Relaxed structures: YAuGe

Films of YAuGe with (11-20) faces were cut to different thicknesses. Each has the bulk's composition, and bare surfaces. The in-plane lattice was held at the bulk's, and all atoms relaxed.

YAuGe (P63mc), relaxed in PBE:
{"group": "P6_3mc", "cell": {"a": 4.472, "c": 7.357}, "sites": [["Au", "2b", "1/3", "2/3", 0.2474], ["Ge", "2b", "1/3", "2/3", 0.8273], ["Y", "2a", 0, 0, 0.0344]]}

The (11-20) surface of YAuGe (P63mc), 4.5 Å film, relaxed in PBE:
12
Lattice="7.3566 0 0 0 7.745 0 0 0 15.2358" pbc="T T F"
Au 5.249 1.336 6.397
Ge 1.572 1.494 6.354
Ge 5.25 6.251 6.354
Au 1.571 6.409 6.397
Y 3.411 3.872 6.976
Y 7.089 3.873 6.976
Y 3.411 0 8.26
Y 7.089 0 8.26
Au 1.571 2.537 8.838
Au 5.249 5.208 8.838
Ge 5.25 2.379 8.882
Ge 1.572 5.366 8.882

The (11-20) surface of YAuGe (P63mc), 6.7 Å film, relaxed in PBE:
18
Lattice="7.3566 0 0 0 7.745 0 0 0 17.4716" pbc="T T F"
Ge 1.157 1.442 6.23
Ge 4.835 6.303 6.23
Au 5.816 1.022 6.546
Au 2.138 6.723 6.546
Y 3.287 3.731 6.715
Y 6.965 4.014 6.715
Y 3.571 0.196 8.736
Au 1.398 2.406 8.736
Ge 5.209 2.638 8.736
Ge 1.531 5.107 8.736
Au 5.077 5.339 8.736
Y 7.249 7.549 8.736
Y 3.287 3.731 10.756
Y 6.965 4.014 10.756
Au 5.816 1.022 10.926
Au 2.138 6.723 10.926
Ge 1.157 1.442 11.242
Ge 4.835 6.303 11.242

The (11-20) surface of YAuGe (P63mc), 8.9 Å film, relaxed in PBE:
24
Lattice="7.3566 0 0 0 7.745 0 0 0 19.7073" pbc="T T F"
Ge 1.206 1.474 6.305
Ge 4.884 6.271 6.305
Au 5.8 0.973 6.522
Au 2.122 6.772 6.522
Y 3.272 3.852 6.696
Y 6.951 3.893 6.696
Ge 5.009 2.581 8.61
Ge 1.331 5.164 8.61
Y 3.49 0.015 8.752
Au 1.687 2.484 8.808
Au 5.365 5.261 8.808
Y 7.168 7.73 8.752
Au 5.365 1.388 10.899
Au 1.687 6.357 10.899
Y 3.49 3.887 10.955
Y 7.168 3.858 10.955
Ge 1.331 1.291 11.098
Ge 5.009 6.454 11.098
Y 6.951 0.021 13.011
Y 3.272 7.724 13.011
Au 2.122 2.899 13.185
Au 5.8 4.846 13.185
Ge 4.884 2.398 13.403
Ge 1.206 5.347 13.403
